Relaxed structures: PuOsB4

One point defect at a time was put into PuOsB4: B vacancy (site 3 of 3); Pu vacancy; B interstitial. The perfect cell has 24 atoms. In each cell the atoms and the lattice relaxed.

A neutral B vacancy (site 3 of 3) in PuOsB4 (Cmmm), 24-atom cell, spin-polarized, not the ground state, relaxed in PBEsol:
{"group": "Imm2", "cell": {"a": 6.93, "b": 7.341, "c": 9.289}, "sites": [["B", "2a", 0, 0, 0.1567], ["B", "2a", 0, 0, 0.3429], ["B", "2b", 0, 0.5, 0.8284], ["B", "4d", 0, 0.1215, 0.7507], ["B", "4d", 0, 0.2218, 0.4123], ["B", "4d", 0, 0.2247, 0.0907], ["B", "4d", 0, 0.268, 0.5967], ["B", "4d", 0, 0.2818, 0.9063], ["B", "4d", 0, 0.3775, 0.251], ["Os", "8e", 0.2488, 0.3175, 0.7486], ["Pu", "4c", 0.2469, 0.5, 0.4534], ["Pu", "4c", 0.2486, 0.5, 0.0492]]}

A neutral Pu vacancy in PuOsB4 (Cmmm), 24-atom cell, spin-polarized, not the ground state, relaxed in PBEsol:
{"group": "Imm2", "cell": {"a": 6.914, "b": 7.289, "c": 9.296}, "sites": [["B", "4c", 0.2335, 0.5, 0.4023], ["B", "4c", 0.2491, 0, 0.091], ["B", "8e", 0.2436, 0.2246, 0.1582], ["B", "8e", 0.2459, 0.2779, 0.3413], ["B", "8e", 0.246, 0.3768, 0.0016], ["Os", "4d", 0, 0.1808, 0.9988], ["Os", "4d", 0, 0.3154, 0.5025], ["Pu", "2a", 0, 0, 0.3025], ["Pu", "2a", 0, 0, 0.703], ["Pu", "2b", 0, 0.5, 0.8011]]}

A neutral B interstitial in PuOsB4 (Cmmm), 24-atom cell, spin-polarized, not the ground state, relaxed in PBEsol:
25
Lattice="-3.6979 4.6566 3.5311 3.5332 -4.8301 3.5855 3.8377 4.9436 -3.7626" pbc="T T T"
B 2.19 3.335 -1.882
B 3.8 4.063 -1.913
B 1.978 5.893 -1.563
Pu 0.176 2.965 -0.201
Pu 3.798 2.006 -0.076
Pu 0.113 6.739 -0.116
Os 6.032 0.119 -0.033
Os 2.425 4.715 0.029
B -1.226 1.988 1.258
B 0.105 0.921 1.581
B 1.732 1.529 1.65
B -0.798 4.862 1.626
B 2.145 6.328 1.619
B 1.586 -1.514 1.716
B 4.478 -0.174 1.666
B 2.734 -0.036 1.656
B 3.753 3.955 1.665
B 0.978 4.811 1.683
B 2.113 3.255 1.762
Os 1.3 0.054 3.376
Pu -0.047 2.766 3.417
Os -2.271 4.758 3.361
B 1.625 -1.35 5.094
B 1.601 1.444 5.197
B -0.051 0.776 5.251
